Computed properties of NbNiPd (Pmmn)

NbNiPd was built from NbPd2 (Immm) by making a 2 + 2 superlattice of Pd and Ni (100) planes.

The geometry is from r2SCAN (VASP, 450 eV cutoff) under symmetry constraints. Values from PBEsol (VASP) follow a separate relaxation.

Computing times, on virtual CPUs of a shared Intel Xeon server
Method | k-points | One run
r2SCAN (VASP) | 8×6×4 | 3.6 min on 12 CPUs
PBEsol (VASP) | 8×6×4 | 2.9 min on 4 CPUs
One run is the wall time to compute the 12-atom cell from scratch, at fixed geometry with those k-points, plus any analysis of its bands, orbitals and charges, which differs between methods.

The properties listed below are for a state with no moment on Ni. Optical values are for the mean permittivity over polarisations, from direct transitions, broadened by 0.1 eV or more, and lack excitons, local fields and phonons. They have a k-mesh of their own (12×8×6), which can leave them a few per cent off. Free electrons have Gaussian fillings of 0.2 eV here, and an assumed damping of 0.1 eV. In tests on known metals, the reflectance of orange or red light was typically 5 points off, but up to 30 in coloured ones such as copper and gold. In tests on known crystals, the index and extinction at 193 nm were typically 0.1 off, and at times 0.6. The density of states is a broadened average over interpolated bands, and can be 20% or more from the value at the Fermi level itself.

Property | Method and value
Formation energy (eV/atom) | r2SCAN gives −0.303, PBEsol gives −0.333
Volume per atom (Å³) | r2SCAN gives 14.30, PBEsol gives 14.00
Reflectance at 589 nm (%) | r2SCAN gives 55.3, PBEsol gives 56.6
Refractive index at 589 nm | r2SCAN gives 3.96, PBEsol gives 4.02
Extinction coefficient at 193 nm | r2SCAN gives 2.42, PBEsol gives 2.40
Density of states within 0.4 eV of E_F (states/eV per atom) | r2SCAN gives 0.66, PBEsol gives 0.70

It has no band gap in r2SCAN, and the states at the Fermi level are mainly Nb d and Ni d.

The crystal is orthorhombic (Pmmn). Its primitive cell in extended XYZ format, in Å:
12
Lattice="0 3.7133 0 0 0 5.6305 8.2082 0 0" pbc="T T T"
Nb 0 0 0.093
Nb 0 0 2.794
Nb 4.104 1.857 1.314
Nb 4.104 1.857 4.244
Ni 2.768 0 0.047
Ni 6.872 1.857 1.361
Ni 5.441 0 0.047
Ni 1.336 1.857 1.361
Pd 2.683 0 2.722
Pd 6.787 1.857 4.316
Pd 5.525 0 2.722
Pd 1.421 1.857 4.316